Relaxed structures: MgCd2ZnO4

Biaxial strain was applied to MgCd2ZnO4 in the (001) plane. Positive strain is tensile. Indices refer to the conventional cell of the ordered crystal (Pm). The atoms and the rest of the lattice relaxed, so that the only stress is the imposed one.

MgCd2ZnO4 (Pm), +1.2% biaxial strain in the (001) plane, relaxed in PBEsol (Quantum ESPRESSO):
{"group": "Pm", "cell": {"a": 5.334, "b": 3.446, "c": 6.041, "beta": 90.03}, "sites": [["Cd", "1a", 0.0112, 0, 0.3483], ["Cd", "1b", 0.5134, 0.5, 0.1509], ["Mg", "1a", 0.5051, 0, 0.674], ["O", "1a", 0.1301, 0, 0.6968], ["O", "1a", 0.5937, 0, 0.3595], ["O", "1b", 0.0952, 0.5, 0.1404], ["O", "1b", 0.6285, 0.5, 0.8033], ["Zn", "1b", 0.0014, 0.5, 0.8268]]}

MgCd2ZnO4 (Pm), +2.4% biaxial strain in the (001) plane, relaxed in PBEsol (Quantum ESPRESSO):
{"group": "Pm", "cell": {"a": 5.397, "b": 3.487, "c": 5.959, "beta": 90.02}, "sites": [["Cd", "1a", 0.0079, 0, 0.3466], ["Cd", "1b", 0.51, 0.5, 0.1529], ["Mg", "1a", 0.5044, 0, 0.675], ["O", "1a", 0.1321, 0, 0.6992], ["O", "1a", 0.596, 0, 0.3569], ["O", "1b", 0.0974, 0.5, 0.1429], ["O", "1b", 0.6307, 0.5, 0.801], ["Zn", "1b", 0.0002, 0.5, 0.8255]]}

MgCd2ZnO4 (Pm), +3.6% biaxial strain in the (001) plane, relaxed in PBEsol (Quantum ESPRESSO):
{"group": "Pm", "cell": {"a": 5.46, "b": 3.528, "c": 5.877, "beta": 90.01}, "sites": [["Cd", "1a", 0.0049, 0, 0.3448], ["Cd", "1b", 0.5067, 0.5, 0.1549], ["Mg", "1a", 0.5039, 0, 0.6759], ["O", "1a", 0.134, 0, 0.7014], ["O", "1a", 0.5981, 0, 0.3541], ["O", "1b", 0.0993, 0.5, 0.1455], ["O", "1b", 0.6328, 0.5, 0.7988], ["Zn", "1b", 0.9992, 0.5, 0.8245]]}

MgCd2ZnO4 (Pm), +3.6% biaxial strain in the (001) plane, other dimensions held, relaxed in PBEsol (Quantum ESPRESSO):
{"group": "Pm", "cell": {"a": 5.46, "b": 3.528, "c": 6.123, "beta": 90.05}, "sites": [["Cd", "1a", 0.0087, 0, 0.3447], ["Cd", "1b", 0.511, 0.5, 0.1543], ["Mg", "1a", 0.5046, 0, 0.6738], ["O", "1a", 0.1297, 0, 0.6945], ["O", "1a", 0.5968, 0, 0.3581], ["O", "1b", 0.0982, 0.5, 0.1411], ["O", "1b", 0.6297, 0.5, 0.8058], ["Zn", "1b", 0.0001, 0.5, 0.8277]]}
